Tetragonal YMn2Al2 from first principles

This crystal was built from YMn2B2 (I4/mmm) by replacing B by Al.

Method
We optimised the atoms and lattice with plane-wave PBEsol in VASP, keeping the symmetry. For comparison we relaxed it with the machine-learned potential MACE-MPA-0 and r2SCAN (GPAW).

Computing times, on virtual CPUs of a shared Intel Xeon server
Method | k-points | One run
PBEsol (VASP) | 9×9×9 | not given
r2SCAN (GPAW) | 9×9×9 | 7.4 min on 8 CPUs
MACE-MPA-0 | n/a | under 1 s on 1 CPU
PBEsol+DMFT (w2dynamics) | 12×12×12 | not given
One run is the wall time to compute the 5-atom cell from scratch, at fixed geometry with those k-points, plus any analysis of its bands, orbitals and charges, which differs between methods. DMFT's k-points and times are for primitive cells, which can have fewer atoms, and one run covers its bands and all the iterations of its loop.

The formation energy's elemental references include antiferromagnetic fcc Mn. The anisotropy is the energy with the spins across an axis, as a mean over such directions, less that with them along it. Here that axis is the crystal's main axis of symmetry. It is the spin-orbit part alone, with no dipolar or shape energy, for a perfectly ordered crystal at 0 K, from the magnetic force theorem on a finer k-mesh than the one listed (in the first method, 17×17×17). In tests on 17 metals, PBEsol gave the measured sign for 16, but came within a factor of two for only 10. Bulk YMn2Al2 was computed with parallel spins. At its relaxed geometry under PBEsol, the lower of two antiparallel starts ends about 30 meV per magnetic atom lower, so the moment, gap and stability given are not the ground state's.

Properties
Method | Formation energy (eV/atom) | Spin moment per atom (μB) | Volume per atom (Å³) | Magnetocrystalline anisotropy (positive for an easy axis), in meV/atom
PBEsol | −0.085 | 0.94 | 17.27 | 0.135
MACE-MPA-0 | −0.207 | n/a | 18.27 | n/a
r2SCAN | n/a | 1.41 | n/a | n/a

It has no band gap in PBEsol, and the states at the Fermi level are mainly Mn d. Dynamical mean-field theory (PBEsol+DMFT in w2dynamics; U = 6 eV and J = 0.76 eV on Mn d) describes the paramagnet at 600 K. Such results depend on U and J. The paramagnet is a bad metal, in which d electrons of Mn scatter too strongly to form quasiparticles, so it has no mass enhancement. It has unscreened d moments of up to 2.7 μB.

Stability
At 0 K, MACE-MPA-0 finds almost no stiffness against one strain.

Structure
The crystal is tetragonal (I4/mmm). Its primitive cell in fractional coordinates:
a, b, c = 3.923, 3.923, 6.261 Å; α, β, γ = 108.26°, 108.26°, 90°
Al 0.6166 0.6166 0.2332
Al 0.3834 0.3834 0.7668
Mn 0.75 0.25 0.5
Mn 0.25 0.75 0.5
Y 0 0 0